Crystal record: Ti3NbRu4 (Pmmm)

The starting structure is a calculated one from the Alexandria database (agm005916595).

The geometry is from r2SCAN (500 eV cutoff) under symmetry constraints. Values from the hybrid HSE06 and PBEsol follow a separate relaxation.

Computing times, on virtual CPUs of a shared Intel Xeon server
Method | k-points | One run
r2SCAN | 13×9×5 | 2.3 min on 1 CPU
PBEsol | 13×9×5 | 84 s on 1 CPU
r2SCAN+SOC | 13×9×5 | 2.9 min on 2 CPUs
HSE06 | 11×7×4 | 1.7 min on 6 CPUs
One run is the wall time to compute the 8-atom cell from scratch, at fixed geometry with those k-points, plus any analysis of its bands, orbitals and charges, which differs between methods.

The resistivity is only the part that phonons cause in a perfect, ordered crystal, by the Boltzmann equation with harmonic phonons and no thermal expansion. In tests, half of 74 compounds measured 1.1 to 2 times r2SCAN's value, or 1.2 to 2.1 times PBEsol's, in part from their defects. A quarter measured more, carbides often several times as much, and a few about a third less than was computed. The mean over directions is the inverse of the mean conductivity, and is near a polycrystal's value. HSE06 tends to make a metal's bands too wide and its moments too large, so a GGA is often nearer to measurement.

{"space_group": "Pmmm (No. 47)", "abc_angstrom": [3.091, 4.374, 8.734], "angles": [90, 90, 90], "sites": [["Ti", "1a", 0, 0, 0], ["Ti", "2r", 0, 0.5, 0.2456], ["Nb", "1c", 0, 0, 0.5], ["Ru", "1f", 0.5, 0.5, 0], ["Ru", "1h", 0.5, 0.5, 0.5], ["Ru", "2s", 0.5, 0, 0.2465]]}

Property | r2SCAN | HSE06 | PBEsol
Formation energy (eV/atom) | −0.701 | −0.850 | −0.616
Volume per atom (Å³) | 14.76 | 14.58 | 14.48
Resistivity from phonons at 300 K (mean over directions), in μΩ cm | 13.68 | n/a | 13.74
Bulk modulus (GPa) | n/a | n/a | 240

It has no band gap in r2SCAN, and the states at the Fermi level are mainly Ti d and Ru d. It has none in HSE06 either. The machine-learned potential PET-MAD-S 1.6 disagrees on the bulk modulus, giving 162 GPa.

At 0 K, r2SCAN finds no imaginary vibration in a supercell of 192 atoms.